Crystal record: Pb2SnZn2Te5 (R3m)

This crystal was built from Pb2SnHg2Te5 (R3m; itself made from Pb4SnTe5 by substitution) by replacing Hg by Zn.

The geometry is from PBEsol (VASP, 450 eV cutoff) under symmetry constraints.

Computing times, on virtual CPUs of a shared AMD EPYC server
Method | k-points | One run
PBEsol (VASP) | 8×8×8 | 2.7 min on 4 CPUs
HSE06 (VASP) | 5×5×5 | 88 min on 16 CPUs
One run is the wall time to compute the 10-atom cell from scratch, at fixed geometry with those k-points, plus any analysis of its bands, orbitals and charges, which differs between methods.

A machine-learned potential finds that this structure, once disturbed, distorts and gains at least 102 meV per atom. The density of states is a broadened average over interpolated bands, and can be 20% or more from the value at the Fermi level itself.

Property | PBEsol
Formation energy (eV/atom) | −0.244
Volume per atom (Å³) | 28.30
Density of states at E_F (states/eV per atom) | 0.16

It has no band gap in PBEsol. The machine-learned potential MACE-MPA-0 has no result, as it relaxes the crystal to another structure.

The crystal is trigonal (R3m). Its primitive cell in extended XYZ format, in Å:
10
Lattice="2.1402 3.7069 0 -2.1402 3.7069 0 0 -2.4712 17.8338" pbc="T T T"
Sn 0 0 0.389
Te 0 4.942 2.238
Te 0 2.471 8.321
Te 0 0 5.271
Te 0 0 16.342
Te 0 4.942 12.334
Zn 0 4.943 6.883
Zn 0 2.471 3.796
Pb 0 2.471 14.33
Pb 0 0 10.348